Relaxed structures: Ag2Al2Se3Te

The amount of Co in Ag2Al2Se3Te was varied, by putting it in place of one Al atom in cells of 32 and 16 atoms. In each cell the atoms and the lattice relaxed.

Ag2Al2Se3Te (C2), relaxed in r2SCAN (VASP):
{"group": "C2", "cell": {"a": 12.639, "b": 6.038, "c": 6.158, "beta": 117.64}, "sites": [["Ag", "4c", 0.132, 0.9979, 0.8731], ["Al", "4c", 0.1293, 0.5224, 0.3899], ["Se", "2b", 0, 0.7326, 0.5], ["Se", "4c", 0.2494, 0.2666, 0.7096], ["Te", "2a", 0, 0.2879, 0]]}

Co substituting for Al in Ag2Al2Se3Te (C2), 12.5% Co, spin-polarized, relaxed in r2SCAN (VASP):
32
Lattice="2.8503 6.0186 -5.4366 -2.8409 5.9931 5.4129 12.6647 0.0098 0.048" pbc="T T T"
Ag 13.423 6.066 -4.683
Se 5.2 4.606 -3.84
Se 11.488 7.641 -3.829
Co 9.717 6.162 -3.292
Se 14.082 4.414 -2.687
Se 7.754 7.386 -2.746
Al 12.134 3.143 -2.069
Al 5.815 6.167 -2.104
Al 12.139 9.161 -2.109
Se 10.333 4.627 -1.592
Se 3.975 7.618 -1.56
Ag 2.027 5.99 -0.704
Ag 8.317 8.962 -0.722
Ag 8.467 3.031 -0.622
Te 0.007 1.706 0.004
Te 6.348 4.722 0.011
Te 12.651 7.732 0.019
Te 6.364 10.772 0.046
Ag 4.294 2.99 0.712
Ag 10.628 5.948 0.674
Ag 4.334 9.023 0.685
Se 2.348 4.606 1.569
Se 8.692 7.602 1.581
Al 0.527 3.137 2.122
Al 6.868 6.138 2.14
Al 0.532 9.128 2.099
Se -1.42 4.411 2.713
Se 4.928 7.418 2.743
Al 2.984 6.124 3.326
Se 1.154 7.596 3.849
Se 7.455 4.6 3.898
Ag -0.779 5.981 4.751

Co substituting for Al in Ag2Al2Se3Te (C2), 12.5% Co, spin-polarized, relaxed in PBEsol (VASP):
32
Lattice="2.8026 5.9365 -5.3102 -2.7952 5.9139 5.289 12.7162 0.0079 0.1829" pbc="T T T"
Ag 13.457 5.977 -4.468
Se 5.206 4.531 -3.777
Se 11.494 7.477 -3.682
Co 9.725 6.09 -3.113
Se 7.805 7.298 -2.646
Se 14.114 4.4 -2.488
Al 5.833 6.081 -2.029
Al 12.146 3.118 -1.926
Al 12.148 9.009 -1.95
Se 10.321 4.591 -1.441
Se 3.97 7.505 -1.447
Ag 2.039 5.913 -0.665
Ag 8.304 8.858 -0.654
Ag 8.503 2.984 -0.526
Te 6.388 4.619 0.069
Te 12.718 1.669 0.172
Te 12.697 7.573 0.162
Te 6.395 10.612 0.189
Ag 4.373 8.885 0.729
Ag 4.318 2.986 0.77
Ag 10.667 5.861 0.799
Se 2.392 4.551 1.552
Se 8.753 7.503 1.58
Al 0.545 3.097 2.095
Al 0.553 9.009 2.067
Al 6.916 6.057 2.177
Se 11.303 4.386 2.837
Se 4.973 7.354 2.762
Al 3.027 6.048 3.345
Se 1.174 7.508 3.857
Se 7.495 4.52 3.951
Ag -0.739 5.911 4.643

Co substituting for Al in Ag2Al2Se3Te (C2), 25% Co, spin-polarized, relaxed in r2SCAN (VASP):
16
Lattice="-6.3535 -3.0081 -0.0481 -3.5206 3.0107 -5.4307 2.8121 -5.9696 -5.3386" pbc="T T T"
Ag -2.748 -3.014 -10.104
Se -2.112 -4.593 -8.115
Al -4.074 -5.832 -7.535
Se -5.925 -4.381 -6.961
Ag -1.556 -3.015 -6.123
Ag -7.764 0.015 -6.116
Te -3.545 -7.274 -5.412
Te -3.504 -1.247 -5.353
Ag -5.563 -2.94 -4.74
Se -7.528 -1.402 -3.91
Se -1.173 -4.389 -3.84
Al -3.008 -5.854 -3.293
Co -2.958 0.148 -3.292
Se -4.958 -4.584 -2.716
Al -0.55 -2.865 -2.067
Se -2.361 -1.398 -1.583

Co substituting for Al in Ag2Al2Se3Te (C2), 25% Co, spin-polarized, relaxed in PBEsol (VASP):
16
Lattice="-6.3358 -2.9667 -0.0872 -3.548 2.9763 -5.3701 2.7668 -5.8797 -5.2236" pbc="T T T"
Ag -2.819 -2.957 -9.937
Se -2.117 -4.519 -8.016
Al -4.105 -5.76 -7.451
Se -5.973 -4.332 -6.847
Ag -7.766 0.023 -6.069
Ag -1.624 -2.955 -6.04
Te -3.567 -7.211 -5.341
Te -3.532 -1.211 -5.224
Ag -5.567 -2.904 -4.708
Se -7.553 -1.43 -3.94
Se -1.176 -4.315 -3.816
Al -3.018 -5.769 -3.249
Co -2.969 0.16 -3.248
Se -4.961 -4.472 -2.697
Al -0.57 -2.808 -2.014
Se -2.406 -1.332 -1.573
